Relaxed structures: Ag2SnSe3

One point defect at a time was put into Ag2SnSe3: Se vacancy (site 1 of 3); Ag vacancy (site 2 of 3); Ag vacancy (site 3 of 3). The perfect cell has 24 atoms. Its lattice was held, and the atoms relaxed.

Ag2SnSe3 (Fdd2), relaxed in r2SCAN:
{"group": "Fdd2", "cell": {"a": 8.642, "b": 26.174, "c": 11.729}, "sites": [["Ag", "8a", 0, 0, 0.5585], ["Ag", "8a", 0, 0, 0.9848], ["Ag", "16b", 0.0698, 0.3117, 0.0016], ["Se", "16b", 0.0173, 0.4176, 0.6402], ["Se", "16b", 0.0225, 0.259, 0.6372], ["Se", "16b", 0.0366, 0.406, 0.1182], ["Sn", "16b", 0.0071, 0.3365, 0.5087]]}

A neutral Se vacancy (site 1 of 3) in Ag2SnSe3 (Fdd2), 24-atom cell, relaxed in PBEsol:
23
Lattice="-4.2455 0 -5.9054 4.2455 0 -5.9054 -4.2455 -12.8325 0" pbc="T T T"
Ag -4.509 -12.54 -10.886
Se -1.929 -4.33 -10.59
Se -2.052 -8.493 -10.504
Sn -2.146 -10.645 -8.963
Ag -2.079 -6.348 -8.924
Sn -2.303 -2.487 -8.702
Se 0.041 -2.341 -7.607
Se 0.057 -6.513 -7.451
Se -4.189 -6.288 -7.459
Se -4.19 -10.587 -7.445
Ag 0.141 -0.101 -6.46
Sn -3.917 -3.993 -6.247
Sn -0.089 -8.582 -5.973
Ag -4.022 -8.401 -6.02
Ag 0.039 -4.363 -5.964
Se -6.244 -12.543 -4.785
Se -2.044 -4.26 -4.458
Se -2.068 -8.655 -4.36
Se 1.668 -0.326 -4.318
Ag -2.755 -1.88 -3.763
Ag -2.023 -10.966 -3.082
Ag -2.054 -6.429 -3.028
Se -4.261 -10.813 -1.487

A neutral Se vacancy (site 1 of 3) in Ag2SnSe3 (Fdd2), 24-atom cell, relaxed in r2SCAN:
23
Lattice="-4.3212 0 -5.8647 4.3212 0 -5.8647 -4.3212 -13.0869 0" pbc="T T T"
Se -1.777 -4.354 -10.587
Ag -4.732 -13.008 -10.49
Se -2.165 -8.709 -10.528
Ag -2.138 -6.493 -8.971
Sn -2.255 -10.801 -8.942
Sn -2.192 -2.621 -8.622
Se -4.298 -6.353 -7.494
Se 0.085 -2.347 -7.502
Se -4.22 -10.762 -7.354
Se 0.009 -6.661 -7.401
Sn -3.802 -4.149 -6.293
Ag 0.107 -0.057 -6.348
Sn -0.143 -8.743 -5.997
Ag -4.022 -8.443 -5.995
Ag 0.166 -4.469 -5.899
Se -6.542 -12.701 -4.79
Se -2.028 -4.311 -4.452
Se -2.046 -8.875 -4.343
Se 1.522 -0.44 -4.051
Ag -2.699 -1.897 -3.72
Ag -2.191 -6.567 -3.088
Ag -2.043 -11.214 -2.988
Se -4.43 -10.921 -1.597

A neutral Ag vacancy (site 2 of 3) in Ag2SnSe3 (Fdd2), 24-atom cell, relaxed in PBEsol:
23
Lattice="-4.2455 0 -5.9054 4.2455 0 -5.9054 -4.2455 -12.8325 0" pbc="T T T"
Ag 0 0 -11.608
Se -2.135 -8.552 -10.449
Se -2.11 -4.28 -10.449
Sn -2.28 -10.77 -8.936
Ag -2.123 -6.416 -8.851
Sn -1.966 -2.062 -8.936
Se -4.289 -6.415 -7.416
Se 0.044 -6.417 -7.416
Se -4.231 -10.931 -7.329
Se -0.014 -1.902 -7.329
Ag -4.132 -8.673 -6.119
Ag -0.114 -4.159 -6.119
Sn -0.103 -8.568 -6.008
Sn -4.142 -4.265 -6.008
Se -6.128 -12.666 -4.666
Se 1.883 -0.166 -4.666
Se -2.123 -8.633 -4.432
Se -2.122 -4.199 -4.432
Ag -1.858 -10.935 -3.211
Ag -2.387 -1.898 -3.211
Ag -2.123 -6.416 -3.093
Se -4.236 -10.712 -1.636
Se -0.01 -2.12 -1.636

A neutral Ag vacancy (site 2 of 3) in Ag2SnSe3 (Fdd2), 24-atom cell, relaxed in r2SCAN:
23
Lattice="-4.3212 0 -5.8647 4.3212 0 -5.8647 -4.3212 -13.0869 0" pbc="T T T"
Ag 0 0 -10.933
Se -2.177 -8.722 -10.422
Se -2.144 -4.365 -10.422
Sn -2.219 -10.901 -8.881
Sn -2.102 -2.186 -8.881
Ag -2.161 -6.543 -8.785
Se -4.205 -11.079 -7.351
Se 0.048 -6.596 -7.351
Se -4.369 -6.491 -7.351
Se -0.116 -2.008 -7.351
Ag -4.106 -8.805 -6.125
Ag -0.215 -4.282 -6.125
Sn -0.087 -8.731 -5.967
Sn -4.234 -4.356 -5.967
Se -6.156 -12.8 -4.645
Se 1.835 -0.286 -4.645
Se -2.091 -8.83 -4.399
Se -2.23 -4.257 -4.399
Ag -1.77 -11.252 -3.301
Ag -2.551 -1.835 -3.301
Ag -2.161 -6.543 -3.106
Se -4.306 -10.833 -1.628
Se -0.015 -2.254 -1.628

A neutral Ag vacancy (site 3 of 3) in Ag2SnSe3 (Fdd2), 24-atom cell, relaxed in PBEsol:
23
Lattice="-4.2455 0 -5.9054 4.2455 0 -5.9054 -4.2455 -12.8325 0" pbc="T T T"
Se -2.091 -8.589 -10.586
Se -2.114 -4.337 -10.465
Sn -2.294 -10.648 -8.952
Sn -2.015 -2.14 -8.968
Ag -2.225 -6.529 -8.875
Se 0.055 -6.52 -7.541
Se -0.032 -2.106 -7.351
Se -4.204 -10.337 -7.319
Se -4.261 -6.602 -7.278
Ag -4.298 -12.612 -6.155
Ag -0.124 -4.396 -6.085
Sn -0.119 -8.565 -5.996
Sn -4.116 -4.401 -6.033
Ag -0.045 -12.796 -5.941
Se -2.228 -8.611 -4.608
Se -6.355 -12.746 -4.506
Se 2.022 -0.046 -4.514
Se -2.124 -4.302 -4.419
Ag -1.841 -10.699 -3.141
Ag -1.951 -6.547 -3.075
Ag -2.274 -2.076 -3.097
Se -4.24 -10.694 -1.687
Se -0.001 -2.176 -1.609

A neutral Ag vacancy (site 3 of 3) in Ag2SnSe3 (Fdd2), 24-atom cell, relaxed in r2SCAN:
23
Lattice="-4.3212 0 -5.8647 4.3212 0 -5.8647 -4.3212 -13.0869 0" pbc="T T T"
Se -2.161 -8.78 -10.53
Se -2.122 -4.374 -10.4
Sn -2.305 -10.834 -8.897
Sn -2.064 -2.206 -8.893
Ag -2.272 -6.664 -8.793
Se 0.054 -6.709 -7.468
Se -4.213 -10.524 -7.283
Se -0.093 -2.181 -7.296
Se -4.342 -6.636 -7.19
Ag -4.384 -12.855 -6.2
Sn -0.114 -8.753 -5.956
Ag -0.19 -4.539 -6.039
Sn -4.195 -4.445 -5.971
Ag -0.055 -13.009 -5.863
Se -6.452 -12.924 -4.464
Se -2.19 -8.828 -4.541
Se 2.027 -0.139 -4.478
Se -2.222 -4.357 -4.365
Ag -1.759 -11.019 -3.167
Ag -1.975 -6.678 -3.064
Ag -2.372 -2.049 -3.095
Se -4.342 -10.86 -1.692
Se 0.029 -2.253 -1.602
